Crystal record: In3Bi3SeS7 (Cm)

This crystal was derived from In3Bi3Se8 (R-3m) by replacing 87.5% of the Se by S in an ordered pattern.

The geometry is from r2SCAN (VASP, 450 eV cutoff) under symmetry constraints. Values from PBEsol (VASP) and the machine-learned potential PET-OMAD-S follow a separate relaxation.

Computing times, on virtual CPUs of a shared Intel Xeon server
Method | k-points | One run
r2SCAN (VASP) | 5×5×5 | 2.6 min on 12 CPUs
PBEsol (VASP) | 5×5×5 | 2.7 min on 6 CPUs
v2-sregTM (VASP) | 5×5×5 | 4.2 min on 6 CPUs
PET-OMAD-S | n/a | under 1 s on 1 CPU
One run is the wall time to compute the 14-atom cell from scratch, at fixed geometry with those k-points, plus any analysis of its bands, orbitals and charges, which differs between methods.

The formation energy's elemental references include the S8 molecule. The density of states is a broadened average over interpolated bands, and can be 20% or more from the value at the Fermi level itself. The k-mesh alone can make changes of about 3% in the density of states, so its trend here is hardly resolved.

Formation energy (eV/atom): r2SCAN gives −0.479, PBEsol gives −0.395, PET-OMAD-S gives −0.406
Volume per atom (Å³): r2SCAN gives 27.33, PBEsol gives 26.78, PET-OMAD-S gives 26.75
Bulk modulus (GPa): PET-OMAD-S gives 51
Density of states within 0.4 eV of E_F (states/eV per atom): r2SCAN gives 0.23, PBEsol gives 0.24

It has no band gap in r2SCAN, and the states at the Fermi level are mainly In s and S p.

At 0 K, PET-OMAD-S finds no imaginary vibration at the zone centre.

The crystal is monoclinic (Cm). Its primitive cell in POSCAR format:
In3Bi3SeS7
1.0
4.1051 2.3701 6.5634
-4.1003 2.3706 6.5602
0.0029 -4.7363 6.5602
S Se In Bi
7 1 3 3
Direct
0.2452 0.247 0.247
0.7541 0.7518 0.7518
0.2344 0.7725 0.2364
0.7637 0.231 0.7629
0.2344 0.2364 0.7725
0.7637 0.7629 0.231
0.763 0.2383 0.2383
0.2427 0.7601 0.7601
0.9922 0.0058 0.0058
0.3743 0.3817 0.3817
0.6426 0.6128 0.6128
0.9987 0.0017 0.4959
0.4926 0.002 0.002
0.9987 0.4959 0.0017